BaReWO6 (P312)

This crystal was derived from BaMnWO6 (P312) by replacing Mn by Re.

r2SCAN: meta-GGA DFT (our DFT code), gave the structure
HSE06: hybrid DFT (our DFT code), relaxed for itself
PBEsol: plane-wave DFT (our DFT code), relaxed for itself

Computing times, on virtual CPUs of a shared AMD EPYC server
Method | k-points | One run
r2SCAN (our DFT code) | 8×8×6 | 2.1 min on 1 CPU
r2SCAN (VASP) | 8×8×6 | not given
PBEsol (our DFT code) | 8×8×6 | 2 min on 1 CPU
LAK (VASP) | 8×8×6 | not given
SCAN+rVV10 (VASP) | 8×8×6 | not given
HSE12s (VASP) | 4×4×3 | not given
HSE06 (our DFT code) | 8×8×6 | 98 s on 12 CPUs
HSE06 (VASP) | 8×8×6 | not given
One run is the wall time to compute the 9-atom cell from scratch, at fixed geometry with those k-points, plus any analysis of its bands, orbitals and charges, which differs between methods. HSE06 (VASP) takes its exact exchange from every second k-point along each axis.

Spin-orbit coupling is left out of the properties listed below, though the crystal holds Re and W. Bulk BaReWO6 was computed with parallel spins. At its relaxed geometry under PBEsol, the lower of two antiparallel starts ends within 15 meV per magnetic atom, so the true order is left open.

The crystal is trigonal (P312). Its primitive cell in extended XYZ format, in Å:
9
Lattice="2.6609 4.6089 0 2.6609 -4.6089 0 0 0 -5.6639" pbc="T T T"
O 3.641 2.803 -3.912
O 3.267 0.054 -3.912
O 1.074 1.752 -3.912
O 1.68 2.803 -1.752
O 2.055 0.054 -1.752
O 4.248 1.752 -1.752
Re 2.661 -1.536 -2.832
Ba 0 0 0
W 2.661 1.536 -2.832

At 0 K, r2SCAN finds no imaginary vibration at the zone centre, though the machine-learned potential CHGNet 0.3.0 finds it unstable against strain.

Property | Method and value
Band gap (eV) | r2SCAN gives 0.93, HSE06 gives 1.99, PBEsol gives 0.29
Formation energy (eV/atom) | r2SCAN gives −2.302, HSE06 gives −2.154, PBEsol gives −2.124
Spin moment per atom (μB) | r2SCAN gives 0.33, HSE06 gives 0.33, PBEsol gives 0.33
Volume per atom (Å³) | r2SCAN gives 15.44, HSE06 gives 15.40, PBEsol gives 15.17
Bulk modulus (GPa) | PBEsol gives 96

In r2SCAN the valence edge is mainly Re d and O p; the conduction edge is mainly W d and Re d. LAK in the program VASP disagrees on the spin moment per atom, giving 0.07 μB.